Relaxed structures: In4Al4As7Sb

In In4Al4As7Sb, one As atom in 14 (site 6 of 7) was replaced by S or Se. All runs used one cell of 32 atoms, in which the atoms and the lattice relaxed.

S substituting for As (site 6 of 7) in In4Al4As7Sb (Pm), 1 in 14, relaxed in PBE (VASP):
32
Lattice="0 -8.5202 0 8.509 -4.2601 0.0076 0.0107 4.2601 12.0259" pbc="T T T"
S 4.409 -8.52 0.196
As 4.36 -4.26 0.186
Al 6.392 -8.52 1.511
In 2.041 -4.26 1.517
Al 6.447 -4.26 1.547
In 2.05 -8.52 1.553
As 6.428 -10.638 2.917
As 6.428 -6.402 2.917
As 2.108 -6.38 3.103
As 2.108 -2.14 3.103
Al 4.307 -6.394 4.306
Al 4.307 -2.127 4.306
Al 8.482 -10.648 4.437
Al 8.482 -6.393 4.437
As 8.506 -8.52 5.786
As 8.509 -4.26 5.777
Sb 4.256 -8.52 5.892
Sb 4.26 -4.26 5.878
In 6.515 -8.52 7.542
In 1.991 -4.26 7.548
In 6.52 -4.26 7.517
In 1.985 0 7.572
As 6.535 -6.375 9.116
As 6.535 -2.145 9.116
As 2.007 -2.146 9.189
As 2.007 2.146 9.189
In 4.311 -6.416 10.582
Al 8.482 -6.388 10.631
In 4.311 -2.104 10.582
Al 8.482 -2.132 10.631
As 8.376 -4.26 11.993
As 8.413 0 11.99

Se substituting for As (site 6 of 7) in In4Al4As7Sb (Pm), 1 in 14, relaxed in PBE (VASP):
32
Lattice="0 -8.5462 0 8.5296 -4.2731 0.0091 0.0128 4.2731 12.0602" pbc="T T T"
Se 4.387 -8.546 0.18
As 4.371 -4.273 0.183
In 2.058 -4.273 1.528
Al 6.462 -4.273 1.547
In 1.984 -8.546 1.607
Al 6.49 -8.546 1.575
As 6.457 -10.683 2.944
As 6.457 -6.409 2.944
As 2.109 -6.39 3.127
As 2.109 -2.156 3.127
Al 4.32 -6.418 4.323
Al 4.32 -2.128 4.323
Al 8.507 -10.68 4.468
Al 8.507 -6.412 4.468
As 8.53 -8.546 5.806
As 8.526 -4.273 5.799
Sb 4.272 -8.546 5.913
Sb 4.273 -4.273 5.89
In 6.531 -4.273 7.54
In 6.543 -8.546 7.559
In 2.001 -4.273 7.565
In 1.984 0 7.577
As 6.561 -6.4 9.133
As 6.561 -2.146 9.133
As 1.998 -2.144 9.194
As 1.998 2.144 9.194
In 4.313 -6.488 10.561
In 4.313 -2.059 10.561
Al 8.504 -6.406 10.662
Al 8.504 -2.14 10.662
As 8.423 -4.273 12.029
As 8.424 0 12.021
